Computed properties of In2Ge2Te7 (Fd-3m)

In2Ge2Te7 was derived from In2Ge2O7 (Fd-3m) by replacing O by Te.

Method
We optimised the atoms and lattice with plane-wave r2SCAN in VASP, keeping the symmetry. For comparison we relaxed it with PBEsol (VASP) and the machine-learned potential SevenNet-0.

Computing times, on virtual CPUs of a shared AMD EPYC server
Method | k-points | One run
r2SCAN (VASP) | 5×5×5 | not given
r2SCAN (GPAW) | 5×5×5 | 80 min on 8 CPUs
PBEsol (VASP) | 5×5×5 | not given
HSE06 (VASP) | 3×3×3 | not given
SevenNet-0 | n/a | under 1 s on 1 CPU
One run is the wall time to compute the 22-atom cell from scratch, at fixed geometry with those k-points, plus any analysis of its bands, orbitals and charges, which differs between methods.

A machine-learned potential finds that this structure, once disturbed, distorts and gains at least 173 meV per atom. The density of states is a broadened average over interpolated bands, and can be 20% or more from the value at the Fermi level itself.

Structure
{"space_group": "Fd-3m (No. 227, origin choice 1)", "abc_angstrom": [14.141, 14.141, 14.141], "angles": [90, 90, 90], "sites": [["Te", "8a", 0, 0, 0], ["Te", "48f", 0, 0, 0.286], ["Ge", "16d", 0.125, 0.125, 0.625], ["In", "16c", 0.125, 0.125, 0.125]]}

Properties
Formation energy (eV/atom): r2SCAN gives 0.143, PBEsol gives 0.144, SevenNet-0 gives −0.007
Volume per atom (Å³): r2SCAN gives 32.13, PBEsol gives 30.97, SevenNet-0 gives 31.80
Density of states within 0.4 eV of E_F (states/eV per atom): r2SCAN gives 0.79, PBEsol gives 0.80

It has no band gap in r2SCAN, and the states at the Fermi level are mainly Te p.

Stability
At 0 K, SevenNet-0 finds it unstable, with imaginary vibration at the zone centre (down to 61i cm⁻¹). In r2SCAN it is unstable against its elements.